Relaxed structures: FePtPdNi

The amount of Co in FePtPdNi was varied, by putting it in place of one Pt atom in cells of 32 and 16 atoms. In each cell the atoms and the lattice relaxed.

FePtPdNi (Pmmm), spin-polarized, relaxed in r2SCAN (VASP):
{"group": "Pmmm", "cell": {"a": 3.628, "b": 3.83, "c": 3.862}, "sites": [["Fe", "1a", 0, 0, 0], ["Ni", "1g", 0, 0.5, 0.5], ["Pd", "1d", 0.5, 0, 0.5], ["Pt", "1f", 0.5, 0.5, 0]]}

Co substituting for Pt in FePtPdNi (Pmmm), 12.5% Co, spin-polarized, relaxed in PBEsol (VASP):
{"group": "Fmmm", "cell": {"a": 7.597, "b": 14.444, "c": 15.045}, "sites": [["Co", "4b", 0, 0, 0.5], ["Fe", "16m", 0, 0.1232, 0.3789], ["Fe", "16m", 0, 0.1242, 0.1256], ["Ni", "16k", 0.25, 0.1244, 0.25], ["Ni", "16o", 0.2437, 0.124, 0.5], ["Pd", "16j", 0.25, 0.25, 0.1249], ["Pd", "16n", 0.245, 0, 0.377], ["Pt", "4a", 0, 0, 0], ["Pt", "8c", 0, 0.25, 0.25], ["Pt", "8h", 0, 0.2483, 0], ["Pt", "8i", 0, 0, 0.2497]]}

Co substituting for Pt in FePtPdNi (Pmmm), 25% Co, spin-polarized, relaxed in PBEsol (VASP):
{"group": "Immm", "cell": {"a": 7.193, "b": 7.478, "c": 7.586}, "sites": [["Co", "2a", 0, 0, 0], ["Fe", "8n", 0.2461, 0.2427, 0], ["Ni", "8m", 0.2492, 0, 0.2449], ["Pd", "8l", 0, 0.2462, 0.2459], ["Pt", "2b", 0, 0.5, 0.5], ["Pt", "2c", 0, 0, 0.5], ["Pt", "2d", 0, 0.5, 0]]}

Co substituting for Pt in FePtPdNi (Pmmm), 25% Co, spin-polarized, relaxed in r2SCAN (VASP):
{"group": "Immm", "cell": {"a": 7.2, "b": 7.587, "c": 7.689}, "sites": [["Co", "2a", 0, 0, 0], ["Fe", "8n", 0.2463, 0.2432, 0], ["Ni", "8m", 0.2486, 0, 0.2444], ["Pd", "8l", 0, 0.2471, 0.2463], ["Pt", "2b", 0, 0.5, 0.5], ["Pt", "2c", 0, 0, 0.5], ["Pt", "2d", 0, 0.5, 0]]}
